Relaxed structures from a DFT study of Ta on Hf's site in HfO2 (Pca21)

They can include metastable forms and reference structures, such as a clean host or a free molecule. Learned potentials proposed many of the starting structures, and made any amorphous part.

A periodic cell (Hf63O128Ta, charge -4, atomic moments summing to 0.8 μB), relaxed in r2SCAN:
192
Lattice="0 10.0601 10.1175 0 10.0601 -10.1175 -10.4923 10.0601 0" pbc="T T T"
O -1.273 10.316 -8.888
O -3.848 14.901 -8.873
O -6.462 15.292 -8.867
O -9.144 19.876 -8.843
O -7.174 17.957 -8.291
O -1.989 12.973 -8.213
Hf -0.179 8.96 -7.634
Hf -2.793 11.222 -7.609
Hf -5.417 13.927 -7.61
Hf -8.053 16.29 -7.582
O -10.012 21.938 -7.569
O -1.413 10.24 -6.336
O -4.036 14.9 -6.339
O -6.663 15.266 -6.344
O -9.213 19.817 -6.295
O -0.7 7.887 -5.77
O -5.943 12.916 -5.812
O -3.328 17.258 -5.793
O -5.947 17.93 -5.781
O -3.314 12.224 -5.741
O -8.543 17.222 -5.744
O -0.694 12.996 -5.615
O -8.458 22.214 -5.562
Hf -2.428 8.897 -5.059
Hf -5.069 11.256 -5.053
Hf -7.701 13.91 -5.065
Hf -2.441 13.931 -5.057
Hf -5.07 16.25 -5.055
Hf -7.688 18.942 -5.055
Hf -10.282 21.319 -5.145
Hf -10.31 16.274 -5.041
O -1.179 5.195 -3.789
O -3.825 9.88 -3.802
O -6.447 10.222 -3.829
O -1.196 10.269 -3.826
O -9.042 14.906 -3.784
O -3.834 14.92 -3.793
O -6.449 15.251 -3.82
O -1.207 15.286 -3.797
O -9.083 19.927 -3.795
O -3.821 19.94 -3.798
O -6.455 20.31 -3.792
O -9.071 24.967 -3.786
O -1.921 7.89 -3.25
O -7.142 12.881 -3.313
O -9.793 17.276 -3.252
O -4.552 17.275 -3.259
O -1.919 17.914 -3.297
O -4.564 12.232 -3.218
O -1.959 12.956 -3.191
O -7.173 17.94 -3.225
O -9.822 22.279 -3.211
O -7.177 23.017 -3.183
Hf -0.168 8.904 -2.556
Hf -8.108 11.209 -2.593
Hf -8.068 21.311 -2.555
Hf -0.125 3.773 -2.495
Hf -2.775 6.188 -2.519
Hf -5.427 8.895 -2.529
Hf -2.808 11.251 -2.538
Hf -5.498 13.919 -2.47
Hf -0.181 13.918 -2.54
Hf -8.039 16.239 -2.478
Hf -2.803 16.274 -2.526
Hf -5.434 18.945 -2.516
O -1.562 20.134 -1.398
O -1.43 5.204 -1.262
O -4.041 9.873 -1.274
O -6.652 10.303 -1.295
O -1.428 10.261 -1.287
O -4.035 14.87 -1.255
O -9.346 14.967 -1.252
O -1.421 15.286 -1.27
O -6.592 15.367 -1.306
O -9.305 19.95 -1.282
O -4.11 19.959 -1.266
O -6.702 20.326 -1.275
O -9.295 24.962 -1.263
O -8.774 12.389 -1.099
O -0.809 2.743 -0.865
O -3.335 7.213 -0.729
O -5.968 7.908 -0.733
O -0.715 7.902 -0.73
O -3.356 12.234 -0.707
O -0.719 12.931 -0.714
O -8.586 17.301 -0.719
O -3.352 17.268 -0.737
O -0.706 17.926 -0.707
O -5.951 17.979 -0.687
O -8.582 22.303 -0.716
O -3.356 22.295 -0.702
O -5.956 23 -0.709
O -8.56 27.304 -0.683
O -6.06 12.908 -0.647
Hf -2.39 3.825 0.017
Hf -5.082 6.218 -0.009
Hf -2.456 8.896 -0.015
Hf -7.747 8.965 -0.028
Hf -5.107 11.241 -0.012
Hf -2.464 13.931 -0.013
Hf -5.119 16.232 -0.01
Hf -10.327 16.275 0.015
Hf -7.705 18.96 -0.007
Hf -2.458 18.969 -0.01
Hf -10.328 21.306 -0.018
Hf -5.095 21.306 -0.006
Hf -7.703 23.995 -0.012
Hf -10.313 26.34 0.014
Hf -7.928 13.631 0.291
Ta -10.038 11.676 0.417
O -1.23 5.241 1.247
O -6.452 10.23 1.248
O -1.22 10.258 1.236
O -9.088 19.957 1.228
O -3.837 9.882 1.253
O -3.826 14.92 1.264
O -9.073 15.026 1.326
O -6.446 15.29 1.303
O -1.216 15.282 1.256
O -3.868 19.922 1.255
O -6.47 20.326 1.253
O -9.076 24.962 1.268
O -4.541 7.205 1.795
O -1.93 7.89 1.792
O -4.586 12.241 1.822
O -1.938 12.924 1.793
O -9.772 17.31 1.815
O -4.543 17.269 1.827
O -7.167 17.98 1.818
O -1.907 17.964 1.807
O -9.8 22.301 1.791
O -4.557 22.283 1.816
O -7.166 22.989 1.785
O -9.807 27.316 1.839
O -7.202 13.034 2.158
Hf -0.12 3.781 2.495
Hf -2.784 6.181 2.512
Hf -5.426 8.885 2.527
Hf -0.186 8.889 2.506
Hf -2.818 11.245 2.519
Hf -0.179 13.929 2.521
Hf -8.004 16.281 2.55
Hf -2.79 16.292 2.526
Hf -5.413 18.962 2.515
Hf -8.039 21.301 2.499
Hf -8.056 11.228 2.56
Hf -5.397 13.96 2.569
O -9.273 19.923 3.731
O -1.399 5.241 3.781
O -4.019 9.866 3.784
O -6.596 10.242 3.798
O -1.426 10.243 3.752
O -9.234 14.871 3.813
O -4.01 14.929 3.802
O -6.614 15.331 3.83
O -1.412 15.29 3.786
O -4.038 19.944 3.788
O -6.661 20.318 3.772
O -9.298 24.953 3.796
O -0.694 7.889 4.318
O -3.323 12.237 4.324
O -0.726 12.908 4.276
O -3.324 17.282 4.34
O -5.938 17.963 4.336
O -8.568 22.297 4.27
O -8.572 17.26 4.358
O -5.872 12.981 4.453
Hf -7.689 18.951 5.038
Hf -10.333 21.275 4.984
Hf -2.442 8.877 5.057
Hf -5.064 11.232 5.063
Hf -7.668 13.923 5.072
Hf -2.429 13.921 5.059
Hf -10.318 16.247 5.051
Hf -5.063 16.28 5.071
O -9.1 19.926 6.234
O -1.196 10.247 6.268
O -3.817 14.916 6.318
O -6.444 15.295 6.338
O -9.794 22.306 6.672
O -1.927 12.908 6.817
O -4.556 12.232 6.887
O -9.799 17.259 6.882
O -4.537 17.274 6.877
O -7.169 17.95 6.857
Hf -0.179 8.92 7.622
Hf -2.781 11.243 7.605
Hf -5.414 13.922 7.592
Hf -8.062 16.286 7.6
O -4.044 14.916 8.843
O -6.665 15.293 8.849
O -9.179 19.836 8.751

A periodic cell (Hf31O64Ta, charge +1), relaxed in HSE06:
96
Lattice="10.4923 0 0 5.2462 -10.0601 0 5.2462 0 -10.1175" pbc="T T T"
Hf 15.916 -8.889 -10.105
Hf 13.292 -6.2 -10.101
Hf 18.508 -6.206 -10.086
Hf 10.671 -3.866 -10.106
Hf 15.905 -3.852 -10.114
Hf 8.059 -1.193 -10.096
Hf 13.291 -1.177 -10.115
O 19.843 -9.83 -8.892
O 17.148 -5.212 -8.851
O 14.521 -4.842 -8.851
O 6.654 -0.158 -8.883
O 14.543 -9.878 -8.845
O 11.902 -5.222 -8.842
O 9.283 -4.845 -8.848
O 11.934 -0.172 -8.842
O 11.162 -7.915 -8.397
O 16.44 -7.88 -8.309
O 8.564 -7.186 -8.287
O 13.81 -7.199 -8.299
O 5.96 -2.853 -8.312
O 11.203 -2.855 -8.311
O 8.578 -2.164 -8.3
O 13.826 -2.144 -8.309
Hf 12.959 -8.892 -7.587
Hf 18.185 -8.865 -7.562
Hf 10.323 -6.202 -7.58
Hf 15.564 -6.2 -7.572
Hf 7.701 -3.855 -7.575
Hf 12.946 -3.846 -7.58
Hf 5.086 -1.175 -7.583
Hf 10.338 -1.173 -7.568
O 9.083 -9.875 -6.339
O 14.326 -9.867 -6.317
O 6.46 -5.216 -6.32
O 11.706 -5.212 -6.321
O 9.088 -4.845 -6.323
O 14.325 -4.84 -6.318
O 6.466 -0.185 -6.336
O 11.702 -0.18 -6.303
O 7.156 -7.888 -5.766
O 12.391 -7.875 -5.815
O 9.781 -7.207 -5.785
O 15.028 -7.2 -5.769
O 7.164 -2.861 -5.774
O 12.407 -2.853 -5.782
O 4.543 -2.165 -5.782
O 9.786 -2.167 -5.771
Hf 10.663 -8.89 -5.058
Hf 8.041 -6.201 -5.053
Hf 13.281 -6.204 -5.054
Hf 5.414 -3.852 -5.052
Hf 10.665 -3.856 -5.051
Hf 8.038 -1.175 -5.052
Hf 13.286 -1.174 -5.053
Hf 15.903 -8.883 -5.037
O 9.274 -9.867 -3.793
O 14.52 -9.877 -3.781
O 6.647 -5.226 -3.787
O 11.904 -5.219 -3.788
O 9.276 -4.844 -3.791
O 14.527 -4.843 -3.789
O 6.65 -0.188 -3.798
O 11.907 -0.196 -3.764
O 11.207 -7.886 -3.257
O 3.335 -2.178 -3.253
O 5.958 -7.894 -3.231
O 8.57 -7.201 -3.238
O 13.833 -7.205 -3.237
O 5.957 -2.866 -3.243
O 11.204 -2.864 -3.245
O 8.576 -2.167 -3.236
Hf 7.706 -8.885 -2.524
Hf 12.941 -8.884 -2.525
Hf 5.089 -6.197 -2.546
Hf 10.322 -6.203 -2.521
Hf 7.701 -3.859 -2.52
Hf 12.951 -3.864 -2.52
Hf 5.076 -1.18 -2.527
Hf 10.317 -1.185 -2.528
O 9.067 -9.892 -1.26
O 6.462 -5.247 -1.254
O 11.701 -5.217 -1.255
O 3.84 -4.905 -1.255
O 9.084 -4.844 -1.258
O 6.47 -0.193 -1.261
O 14.368 -9.825 -1.231
O 1.152 -0.133 -1.224
O 7.127 -7.935 -0.655
O 12.411 -7.883 -0.721
O 4.585 -7.301 -0.665
O 9.764 -7.221 -0.725
O 7.171 -2.868 -0.711
O 1.915 -2.849 -0.729
O 4.54 -2.19 -0.724
O 9.785 -2.162 -0.723
Ta 5.429 -8.893 -0.005

A periodic cell (Hf31O64Ta, net moment 1 μB), relaxed in HSE06:
96
Lattice="10.4923 0 0 5.2462 -10.0601 0 5.2462 0 -10.1175" pbc="T T T"
Ta 10.692 -8.902 -10.109
Hf 15.911 -8.893 -10.114
Hf 13.283 -6.208 -10.101
Hf 18.537 -6.218 -10.099
Hf 10.668 -3.861 -10.106
Hf 15.912 -3.86 -10.111
Hf 8.047 -1.18 -10.115
O 14.522 -9.872 -8.852
O 19.774 -9.841 -8.873
O 6.643 -0.164 -8.872
O 11.903 -0.189 -8.851
O 11.908 -5.21 -8.845
O 17.149 -5.217 -8.847
O 9.283 -4.839 -8.842
O 14.524 -4.841 -8.848
O 11.201 -7.875 -8.35
O 16.44 -7.888 -8.31
O 8.566 -7.188 -8.284
O 13.823 -7.196 -8.298
O 5.952 -2.851 -8.306
O 11.197 -2.855 -8.304
O 8.569 -2.164 -8.298
O 13.821 -2.155 -8.307
Hf 12.943 -8.881 -7.586
Hf 18.188 -8.882 -7.584
Hf 10.322 -6.205 -7.58
Hf 15.571 -6.2 -7.58
Hf 7.698 -3.856 -7.577
Hf 12.945 -3.848 -7.579
Hf 5.073 -1.163 -7.591
Hf 10.322 -1.171 -7.581
O 9.08 -9.872 -6.329
O 14.326 -9.867 -6.323
O 6.456 -5.216 -6.315
O 11.704 -5.214 -6.318
O 9.08 -4.838 -6.312
O 14.327 -4.837 -6.316
O 6.46 -0.187 -6.33
O 11.705 -0.188 -6.318
O 7.162 -7.888 -5.781
O 12.401 -7.881 -5.792
O 9.787 -7.2 -5.773
O 15.029 -7.2 -5.779
O 7.164 -2.859 -5.771
O 12.409 -2.857 -5.774
O 4.542 -2.166 -5.781
O 9.79 -2.166 -5.773
Hf 10.661 -8.889 -5.053
Hf 15.909 -8.884 -5.053
Hf 13.286 -6.2 -5.053
Hf 8.043 -1.174 -5.054
Hf 13.288 -1.173 -5.051
Hf 8.037 -6.205 -5.045
Hf 5.417 -3.853 -5.047
Hf 10.661 -3.855 -5.046
O 9.276 -9.874 -3.795
O 14.525 -9.871 -3.793
O 6.657 -5.216 -3.783
O 11.905 -5.218 -3.789
O 9.281 -4.845 -3.784
O 14.531 -4.848 -3.784
O 6.657 -0.187 -3.796
O 11.898 -0.189 -3.784
O 5.963 -7.875 -3.268
O 11.2 -7.89 -3.251
O 8.573 -7.207 -3.238
O 13.823 -7.205 -3.25
O 5.954 -2.86 -3.242
O 11.201 -2.86 -3.237
O 3.331 -2.176 -3.248
O 8.579 -2.169 -3.242
Hf 7.684 -8.891 -2.512
Hf 12.951 -8.888 -2.522
Hf 5.074 -6.215 -2.515
Hf 10.321 -6.208 -2.518
Hf 7.702 -3.856 -2.518
Hf 12.947 -3.863 -2.516
Hf 5.077 -1.173 -2.526
Hf 10.325 -1.166 -2.515
O 9.094 -9.876 -1.266
O 14.347 -9.852 -1.261
O 6.462 -5.241 -1.252
O 11.705 -5.226 -1.26
O 3.842 -4.866 -1.254
O 9.08 -4.847 -1.255
O 6.471 -0.197 -1.265
O 1.239 -0.215 -1.243
O 7.161 -7.932 -0.685
O 12.403 -7.893 -0.717
O 4.53 -7.251 -0.691
O 9.776 -7.207 -0.716
O 1.928 -2.877 -0.707
O 7.167 -2.865 -0.712
O 4.541 -2.178 -0.721
O 9.788 -2.175 -0.72
Hf 8.052 -1.165 -0.001

A periodic cell (Hf31O64Ta, charge -1, net moment 2 μB), relaxed in HSE06:
96
Lattice="10.4923 0 0 5.2462 -10.0601 0 5.2462 0 -10.1175" pbc="T T T"
Ta 10.709 -8.923 -10.093
Hf 18.558 -6.224 -10.111
Hf 10.661 -3.851 -10.108
Hf 15.916 -3.863 -10.104
Hf 8.035 -1.162 -10.113
Hf 13.304 -1.159 -10.109
O 14.503 -9.87 -8.855
O 11.872 -0.205 -8.857
O 19.717 -9.853 -8.831
O 11.902 -5.217 -8.849
O 17.145 -5.23 -8.846
O 9.282 -4.84 -8.843
O 14.522 -4.844 -8.848
O 6.63 -0.252 -8.804
O 11.215 -7.884 -8.319
O 16.438 -7.898 -8.308
O 8.567 -7.188 -8.286
O 13.823 -7.207 -8.318
O 5.935 -2.879 -8.286
O 11.195 -2.864 -8.293
O 8.575 -2.18 -8.294
O 13.82 -2.178 -8.307
Hf 12.924 -8.888 -7.593
Hf 18.19 -8.898 -7.599
Hf 10.321 -6.213 -7.585
Hf 15.566 -6.206 -7.59
Hf 7.69 -3.863 -7.581
Hf 12.944 -3.858 -7.579
Hf 5.065 -1.159 -7.593
Hf 10.311 -1.174 -7.587
O 9.077 -9.871 -6.31
O 14.323 -9.875 -6.329
O 6.451 -5.222 -6.314
O 11.701 -5.217 -6.318
O 9.077 -4.841 -6.312
O 14.326 -4.841 -6.317
O 6.45 -0.186 -6.302
O 11.708 -0.194 -6.327
O 7.168 -7.889 -5.793
O 12.409 -7.885 -5.781
O 9.794 -7.199 -5.776
O 15.026 -7.204 -5.795
O 7.167 -2.86 -5.77
O 12.415 -2.861 -5.768
O 4.54 -2.171 -5.767
O 9.793 -2.167 -5.772
Hf 15.915 -8.883 -5.069
Hf 13.292 -6.205 -5.05
Hf 8.043 -1.171 -5.051
Hf 10.662 -8.884 -5.044
Hf 8.037 -6.21 -5.046
Hf 5.419 -3.856 -5.043
Hf 10.664 -3.853 -5.044
Hf 13.289 -1.173 -5.043
O 9.282 -9.878 -3.789
O 14.531 -9.862 -3.799
O 6.677 -5.198 -3.788
O 11.909 -5.216 -3.79
O 9.29 -4.842 -3.786
O 14.535 -4.849 -3.78
O 6.666 -0.183 -3.783
O 11.891 -0.178 -3.795
O 5.97 -7.85 -3.317
O 8.594 -7.212 -3.261
O 13.822 -7.205 -3.257
O 8.583 -2.168 -3.252
O 11.206 -7.889 -3.243
O 11.2 -2.854 -3.236
O 5.954 -2.848 -3.243
O 3.328 -2.169 -3.235
Hf 7.667 -8.874 -2.506
Hf 12.963 -8.889 -2.514
Hf 5.077 -6.227 -2.489
Hf 10.324 -6.206 -2.521
Hf 12.945 -3.856 -2.512
Hf 7.703 -3.846 -2.517
Hf 5.077 -1.163 -2.518
Hf 10.329 -1.151 -2.505
O 9.103 -9.851 -1.263
O 14.329 -9.894 -1.275
O 6.457 -5.196 -1.261
O 11.711 -5.228 -1.263
O 3.84 -4.824 -1.254
O 9.081 -4.844 -1.261
O 1.288 -0.263 -1.256
O 6.467 -0.19 -1.262
O 7.169 -7.849 -0.778
O 12.406 -7.901 -0.711
O 4.522 -7.188 -0.725
O 9.795 -7.191 -0.714
O 1.932 -2.887 -0.688
O 7.162 -2.849 -0.71
O 4.541 -2.158 -0.71
O 9.789 -2.188 -0.719
Hf 10.658 -8.889 -0.002
Hf 8.029 -6.204 0.001

A periodic cell (Hf31O64Ta, charge -2, net moment 1 μB), relaxed in HSE06:
96
Lattice="10.4923 0 0 5.2462 -10.0601 0 5.2462 0 -10.1175" pbc="T T T"
Hf 18.539 -6.222 -10.096
Hf 15.877 -3.883 -10.107
Hf 10.64 -3.83 -10.102
Hf 13.186 -6.402 -9.997
Ta 11.067 -8.661 -9.934
O 14.539 -9.901 -8.888
O 19.792 -9.819 -8.917
O 11.9 -0.19 -8.878
O 11.859 -5.25 -8.807
O 17.137 -5.224 -8.843
O 9.256 -4.811 -8.836
O 14.502 -4.84 -8.833
O 6.604 -0.279 -8.82
O 16.425 -7.9 -8.309
O 8.537 -7.143 -8.258
O 5.93 -2.885 -8.287
O 11.213 -2.873 -8.297
O 8.575 -2.174 -8.321
O 13.821 -2.16 -8.291
O 13.813 -7.117 -8.133
O 11.041 -8.007 -7.964
Hf 12.926 -8.872 -7.643
Hf 18.229 -8.894 -7.64
Hf 15.584 -6.188 -7.564
Hf 12.959 -3.878 -7.58
Hf 7.682 -3.839 -7.584
Hf 10.328 -1.184 -7.606
Hf 5.065 -1.14 -7.621
Hf 10.293 -6.164 -7.534
O 9.104 -9.868 -6.356
O 14.357 -9.888 -6.384
O 11.752 -0.223 -6.37
O 6.466 -5.217 -6.292
O 11.719 -5.222 -6.286
O 9.083 -4.83 -6.309
O 14.345 -4.822 -6.284
O 6.487 -0.21 -6.318
O 7.2 -7.912 -5.822
O 15.064 -7.19 -5.766
O 7.181 -2.869 -5.766
O 12.424 -2.876 -5.768
O 4.561 -2.174 -5.766
O 9.807 -2.178 -5.796
O 12.469 -7.914 -5.673
O 9.803 -7.157 -5.72
Hf 10.698 -8.866 -5.09
Hf 15.913 -8.914 -5.147
Hf 8.055 -1.166 -5.077
Hf 13.313 -1.192 -5.091
Hf 8.038 -6.218 -5.047
Hf 13.335 -6.213 -5.004
Hf 5.428 -3.858 -5.013
Hf 10.677 -3.849 -5.018
O 14.534 -9.872 -3.859
O 9.289 -9.889 -3.847
O 11.932 -5.221 -3.764
O 9.302 -4.857 -3.781
O 6.659 -0.201 -3.802
O 11.887 -0.239 -3.829
O 6.705 -5.224 -3.744
O 14.591 -4.883 -3.742
O 5.935 -7.906 -3.435
O 8.605 -7.234 -3.308
O 3.33 -2.19 -3.265
O 8.599 -2.192 -3.279
O 11.174 -7.899 -3.225
O 13.848 -7.2 -3.17
O 11.198 -2.868 -3.222
O 5.963 -2.845 -3.239
Hf 7.673 -8.909 -2.642
Hf 12.934 -8.895 -2.543
Hf 10.287 -6.211 -2.499
Hf 7.715 -3.856 -2.472
Hf 12.958 -3.867 -2.496
Hf 5.071 -1.164 -2.549
Hf 10.3 -1.146 -2.506
Hf 5.176 -6.309 -2.432
O 14.205 -9.998 -1.397
O 9.048 -9.845 -1.316
O 9.066 -4.872 -1.25
O 6.4 -0.175 -1.275
O 6.966 -7.61 -1.218
O 11.687 -5.234 -1.242
O 6.406 -5.113 -1.229
O 3.812 -4.87 -1.234
O 1.227 -0.075 -1.239
O 12.404 -7.898 -0.709
O 9.717 -7.234 -0.681
O 1.906 -2.843 -0.717
O 7.157 -2.814 -0.704
O 4.513 -2.16 -0.741
O 9.798 -2.187 -0.718
O 4.575 -7.22 -0.593
Hf 10.65 -8.898 -0.011
Hf 2.773 -1.127 -0.017
Hf 8.065 -1.135 -0.007

A periodic cell (Hf31O64Ta, charge -3), relaxed in HSE06:
96
Lattice="10.4923 0 0 5.2462 -10.0601 0 5.2462 0 -10.1175" pbc="T T T"
Hf 10.657 -3.83 -10.107
Hf 13.063 -6.455 -9.858
Ta 10.784 -8.371 -9.62
O 14.498 -9.85 -8.898
O 19.764 -9.819 -8.904
O 9.265 -4.818 -8.873
O 11.884 -0.17 -8.901
O 6.602 -0.131 -8.908
O 17.163 -5.228 -8.837
O 11.925 -5.088 -8.777
O 14.533 -4.839 -8.816
O 8.646 -7.246 -8.385
O 16.426 -7.88 -8.304
O 5.946 -2.851 -8.29
O 11.208 -2.811 -8.309
O 8.553 -2.141 -8.306
O 13.833 -2.123 -8.305
O 13.787 -7.095 -8.013
Hf 12.898 -8.871 -7.564
Hf 18.202 -8.902 -7.645
Hf 10.396 -6.224 -7.601
Hf 15.6 -6.166 -7.555
Hf 7.712 -3.841 -7.595
Hf 12.998 -3.809 -7.562
Hf 5.1 -1.113 -7.645
Hf 10.303 -1.149 -7.625
O 10.93 -8.23 -7.52
O 9.091 -9.875 -6.36
O 14.384 -9.867 -6.363
O 9.103 -4.835 -6.35
O 11.744 -0.204 -6.394
O 6.487 -5.205 -6.303
O 11.763 -5.242 -6.295
O 14.374 -4.788 -6.292
O 6.537 -0.297 -6.32
O 7.204 -7.888 -5.842
O 7.199 -2.889 -5.754
O 12.417 -2.866 -5.758
O 4.559 -2.159 -5.793
O 9.81 -2.177 -5.803
O 15.1 -7.14 -5.718
O 12.527 -7.966 -5.571
O 9.799 -7.101 -5.619
Hf 10.689 -8.85 -5.149
Hf 15.919 -8.894 -5.126
Hf 8.068 -1.175 -5.064
Hf 13.308 -1.165 -5.09
Hf 8.045 -6.202 -5.039
Hf 13.321 -6.189 -5.033
Hf 10.668 -3.877 -5.045
Hf 5.438 -3.829 -5.035
O 9.279 -9.868 -3.855
O 14.532 -9.863 -3.851
O 11.882 -0.178 -3.896
O 6.671 -5.201 -3.76
O 11.911 -5.208 -3.778
O 9.281 -4.859 -3.799
O 14.548 -4.841 -3.777
O 6.65 -0.192 -3.81
O 5.934 -7.887 -3.363
O 3.315 -2.167 -3.271
O 8.572 -2.213 -3.279
O 11.13 -7.908 -3.201
O 8.516 -7.196 -3.202
O 13.803 -7.164 -3.212
O 11.182 -2.864 -3.239
O 5.939 -2.841 -3.237
Hf 7.619 -8.935 -2.567
Hf 12.922 -8.873 -2.558
Hf 5.069 -1.14 -2.56
Hf 5.098 -6.239 -2.517
Hf 10.24 -6.224 -2.475
Hf 7.715 -3.873 -2.474
Hf 12.93 -3.845 -2.515
Hf 10.301 -1.145 -2.5
O 14.193 -10 -1.403
O 1.362 -0.392 -1.416
O 9.083 -9.822 -1.301
O 11.698 -5.265 -1.252
O 3.831 -4.835 -1.274
O 9.121 -4.784 -1.277
O 6.405 -0.173 -1.284
O 6.418 -5.211 -1.214
O 6.927 -7.905 -0.908
O 4.468 -7.249 -0.803
O 12.368 -7.877 -0.724
O 1.933 -2.93 -0.672
O 7.151 -2.826 -0.725
O 4.516 -2.152 -0.74
O 9.8 -2.175 -0.697
O 9.649 -7.205 -0.624
Hf 2.747 -1.138 -0.053
Hf 10.636 -8.877 -0.03
Hf 13.302 -6.189 -0.027
Hf 10.629 -3.895 -0.002
Hf 8.055 -1.136 -0.033

A periodic cell (Hf31O64Ta, charge -4, net moment 1 μB), relaxed in HSE06:
96
Lattice="10.4923 0 0 5.2462 -10.0601 0 5.2462 0 -10.1175" pbc="T T T"
Hf 10.642 -3.812 -10.108
Hf 13.039 -6.475 -9.859
Ta 11.013 -8.487 -9.739
O 14.517 -9.898 -8.893
O 19.757 -9.806 -8.914
O 17.148 -5.224 -8.857
O 9.268 -4.823 -8.88
O 11.88 -0.173 -8.891
O 11.913 -5.089 -8.791
O 14.527 -4.831 -8.822
O 6.596 -0.264 -8.835
O 16.392 -7.903 -8.298
O 8.522 -7.149 -8.256
O 5.94 -2.882 -8.27
O 11.225 -2.819 -8.305
O 8.572 -2.173 -8.327
O 13.832 -2.132 -8.29
O 13.774 -7.073 -7.993
Hf 12.93 -8.884 -7.588
Hf 18.22 -8.9 -7.646
O 10.975 -8.243 -7.626
Hf 10.394 -6.279 -7.648
Hf 15.597 -6.165 -7.571
Hf 7.716 -3.857 -7.602
Hf 12.999 -3.84 -7.571
Hf 10.316 -1.173 -7.621
Hf 5.087 -1.12 -7.631
O 9.101 -9.883 -6.358
O 14.387 -9.895 -6.367
O 9.123 -4.831 -6.352
O 11.761 -0.228 -6.388
O 11.771 -5.259 -6.312
O 6.498 -5.227 -6.311
O 14.391 -4.793 -6.288
O 6.532 -0.292 -6.291
O 7.216 -7.92 -5.826
O 7.212 -2.899 -5.757
O 12.431 -2.883 -5.757
O 4.57 -2.173 -5.768
O 9.82 -2.188 -5.8
O 15.106 -7.164 -5.749
O 9.823 -7.135 -5.677
O 12.528 -7.963 -5.592
Hf 15.924 -8.915 -5.153
Hf 10.712 -8.862 -5.135
Hf 8.073 -6.21 -5.077
Hf 10.682 -3.896 -5.061
Hf 8.072 -1.183 -5.057
Hf 13.32 -1.183 -5.089
Hf 13.348 -6.202 -5.037
Hf 5.453 -3.86 -5.023
O 9.302 -9.884 -3.858
O 14.556 -9.882 -3.855
O 11.896 -0.217 -3.87
O 6.721 -5.205 -3.773
O 11.935 -5.214 -3.785
O 9.311 -4.874 -3.811
O 14.586 -4.869 -3.761
O 6.677 -0.191 -3.788
O 5.937 -7.902 -3.448
O 8.571 -7.215 -3.281
O 3.321 -2.176 -3.262
O 8.59 -2.215 -3.277
O 11.151 -7.902 -3.212
O 13.823 -7.183 -3.232
O 11.191 -2.873 -3.237
O 5.954 -2.833 -3.248
Hf 7.633 -8.902 -2.615
Hf 5.074 -1.148 -2.554
Hf 12.932 -8.863 -2.537
Hf 5.154 -6.322 -2.45
Hf 10.258 -6.217 -2.478
Hf 7.719 -3.872 -2.472
Hf 12.95 -3.867 -2.512
Hf 10.314 -1.15 -2.493
O 14.159 -10.036 -1.421
O 9.039 -9.82 -1.317
O 11.715 -5.255 -1.255
O 3.827 -4.855 -1.256
O 9.138 -4.773 -1.293
O 1.243 -0.185 -1.325
O 6.37 -0.156 -1.273
O 6.905 -7.646 -1.172
O 6.391 -5.119 -1.238
O 4.422 -7.333 -0.832
O 12.347 -7.883 -0.707
O 9.656 -7.21 -0.658
O 1.911 -2.866 -0.716
O 7.15 -2.8 -0.729
O 9.808 -2.165 -0.678
O 4.505 -2.139 -0.746
Hf 10.611 -8.873 -0.022
Hf 13.337 -6.227 -0.004
Hf 10.635 -3.894 -0.001
Hf 2.724 -1.093 -0.043
Hf 8.051 -1.126 -0.013
